Relaxed structures: InAlPSb

Biaxial strain was applied to InAlPSb in the (0001) plane. Positive strain is tensile. Indices refer to the conventional cell of the ordered crystal (R3m). The atoms and the rest of the lattice relaxed, so that the only stress is the imposed one.

InAlPSb (R3m), relaxed in r2SCAN (VASP):
{"group": "R3m", "cell": {"a": 4.228, "c": 21.166}, "sites": [["Al", "3a", 0, 0, 0.007], ["In", "3a", 0, 0, 0.4912], ["P", "3a", 0, 0, 0.3703], ["Sb", "3a", 0, 0, 0.8815]]}

InAlPSb (R3m), -1.2% biaxial strain in the (0001) plane, relaxed in r2SCAN (VASP):
{"group": "R3m", "cell": {"a": 4.178, "c": 21.296}, "sites": [["Al", "3a", 0, 0, 0.9932], ["In", "3a", 0, 0, 0.5095], ["P", "3a", 0, 0, 0.6295], ["Sb", "3a", 0, 0, 0.1178]]}

InAlPSb (R3m), -2.4% biaxial strain in the (0001) plane, relaxed in r2SCAN (VASP):
{"group": "R3m", "cell": {"a": 4.127, "c": 21.438}, "sites": [["Al", "3a", 0, 0, 0.0065], ["In", "3a", 0, 0, 0.4898], ["P", "3a", 0, 0, 0.3708], ["Sb", "3a", 0, 0, 0.8829]]}

InAlPSb (R3m), -3.6% biaxial strain in the (0001) plane, relaxed in r2SCAN (VASP):
{"group": "R3m", "cell": {"a": 4.076, "c": 21.597}, "sites": [["Al", "3a", 0, 0, 0.0063], ["In", "3a", 0, 0, 0.489], ["P", "3a", 0, 0, 0.371], ["Sb", "3a", 0, 0, 0.8836]]}

InAlPSb (R3m), -3.6% biaxial strain in the (0001) plane, relaxed in PBEsol (VASP):
{"group": "R3m", "cell": {"a": 4.062, "c": 21.63}, "sites": [["Al", "3a", 0, 0, 0.9933], ["In", "3a", 0, 0, 0.5118], ["P", "3a", 0, 0, 0.6291], ["Sb", "3a", 0, 0, 0.1158]]}

InAlPSb (R3m), -3.6% biaxial strain in the (0001) plane, other dimensions held, relaxed in r2SCAN (VASP):
{"group": "R3m", "cell": {"a": 4.076, "c": 21.161}, "sites": [["Al", "3a", 0, 0, 0.0069], ["In", "3a", 0, 0, 0.4893], ["P", "3a", 0, 0, 0.3704], ["Sb", "3a", 0, 0, 0.8834]]}

InAlPSb (R3m), -3.6% biaxial strain in the (0001) plane, other dimensions held, relaxed in PBEsol (VASP):
{"group": "R3m", "cell": {"a": 4.062, "c": 21.08}, "sites": [["Al", "3a", 0, 0, 0.9924], ["In", "3a", 0, 0, 0.5113], ["P", "3a", 0, 0, 0.6301], ["Sb", "3a", 0, 0, 0.1162]]}
